Relaxed structures: TlUF6

In TlUF6, every U atom was replaced by Sb or Bi. Each began in the structure of TlUF6, and the atoms and the lattice relaxed within its symmetry.

TlUF6 (R-3), spin-polarized, relaxed in TM (VASP):
{"group": "R-3", "cell": {"a": 7.587, "c": 7.712}, "sites": [["F", "18f", 0.0448, 0.2376, 0.6643], ["Tl", "3a", 0, 0, 0], ["U", "3b", 0, 0, 0.5]]}

TlSbF6 (R-3), relaxed in r2SCAN (VASP):
{"group": "R-3", "cell": {"a": 7.568, "c": 7.674}, "sites": [["F", "18f", 0.0554, 0.2246, 0.6459], ["Sb", "3b", 0, 0, 0.5], ["Tl", "3a", 0, 0, 0]]}

TlSbF6 (R-3), relaxed in TM (VASP):
{"group": "R-3", "cell": {"a": 7.473, "c": 7.486}, "sites": [["F", "18f", 0.0497, 0.2271, 0.6511], ["Sb", "3b", 0, 0, 0.5], ["Tl", "3a", 0, 0, 0]]}

TlBiF6 (R-3), relaxed in PBEsol (VASP):
{"group": "R-3", "cell": {"a": 7.695, "c": 7.766}, "sites": [["Bi", "3b", 0, 0, 0.5], ["F", "18f", 0.062, 0.2346, 0.6566], ["Tl", "3a", 0, 0, 0]]}

TlBiF6 (R-3), relaxed in r2SCAN (VASP):
{"group": "R-3", "cell": {"a": 7.632, "c": 7.752}, "sites": [["Bi", "3b", 0, 0, 0.5], ["F", "18f", 0.0544, 0.2338, 0.656], ["Tl", "3a", 0, 0, 0]]}

TlBiF6 (R-3), relaxed in TM (VASP):
{"group": "R-3", "cell": {"a": 7.521, "c": 7.561}, "sites": [["Bi", "3b", 0, 0, 0.5], ["F", "18f", 0.0497, 0.2372, 0.6631], ["Tl", "3a", 0, 0, 0]]}

TlSbF6 (R-3), held on the lattice of TlUF6, relaxed in PBEsol (VASP):
{"group": "R-3", "cell": {"a": 7.746, "c": 7.976}, "sites": [["F", "18f", 0.0735, 0.2256, 0.6415], ["Sb", "3b", 0, 0, 0.5], ["Tl", "3a", 0, 0, 0]]}

TlSbF6 (R-3), held on the lattice of TlUF6, relaxed in r2SCAN (VASP):
{"group": "R-3", "cell": {"a": 7.691, "c": 7.919}, "sites": [["F", "18f", 0.0619, 0.2234, 0.6413], ["Sb", "3b", 0, 0, 0.5], ["Tl", "3a", 0, 0, 0]]}

TlSbF6 (R-3), held on the lattice of TlUF6, relaxed in TM (VASP):
{"group": "R-3", "cell": {"a": 7.585, "c": 7.714}, "sites": [["F", "18f", 0.0539, 0.2255, 0.6467], ["Sb", "3b", 0, 0, 0.5], ["Tl", "3a", 0, 0, 0]]}
